Computed properties of Hf2ZrO (Pnna)

The starting structure is a calculated one from the Alexandria database (agm003620740).

Our DFT code relaxed the cell in r2SCAN, with our DFT code's soft PAW datasets, plane waves to 500 eV, Gaussian smearing of 0.1 eV. That geometry also served for the hybrid HSE06 (our DFT code). A copy was also relaxed with PBEsol (our DFT code).

Computing times, on virtual CPUs of a shared Intel Xeon server
Method | k-points | One run
r2SCAN (our DFT code) | 6×7×4 | 2 min on 4 CPUs
r2SCAN (VASP) | 6×7×4 | not given
PBEsol (our DFT code) | 6×7×4 | 2.1 min on 2 CPUs
MS1 (VASP) | 6×7×4 | not given
r2SCAN (our DFT code, second run) | 6×7×4 | 73 s on 4 CPUs
HSE06 (our DFT code) | 6×7×4 | 2 min on 16 CPUs
One run is the wall time to compute the 16-atom cell from scratch, at fixed geometry with those k-points, plus any analysis of its bands, orbitals and charges, which differs between methods.

HSE06 tends to make a metal's bands too wide and its moments too large, so a GGA is often nearer to measurement. The density of states is a broadened average over interpolated bands, and can be 20% or more from the value at the Fermi level itself.

The crystal is orthorhombic (Pnna). Its primitive cell in extended XYZ format, in Å:
16
Lattice="5.5583 0 0 0 5.1377 0 0 0 9.7884" pbc="T T T"
O 4.169 0 5.654
O 1.39 0 4.135
O 4.169 2.569 9.029
O 1.39 2.569 0.76
Zr 0.475 1.284 2.447
Zr 5.084 3.853 7.341
Zr 2.304 3.853 2.447
Zr 3.254 1.284 7.341
Hf 3.211 1.233 0.796
Hf 2.347 3.905 8.992
Hf 5.126 3.905 0.796
Hf 0.432 1.233 8.992
Hf 3.211 1.336 4.098
Hf 2.347 3.802 5.691
Hf 5.126 3.802 4.098
Hf 0.432 1.336 5.691

At 0 K, PBEsol finds no imaginary vibration at the zone centre.

Formation energy (eV/atom): r2SCAN gives −1.474, PBEsol gives −1.417
Volume per atom (Å³): r2SCAN gives 17.47, PBEsol gives 17.05
Bulk modulus (GPa): PBEsol gives 154
Density of states within 0.4 eV of E_F (states/eV per atom): r2SCAN gives 0.44, HSE06 gives 0.32, PBEsol gives 0.52
Shear modulus (GPa): PBEsol gives 87
Debye temperature from elasticity (K): PBEsol gives 357

It has no band gap in r2SCAN, and the states at the Fermi level are mainly Hf d and Zr d. It has none in HSE06 either. The machine-learned potential SevenNet-l3i5 disagrees on the shear modulus, giving 41 GPa.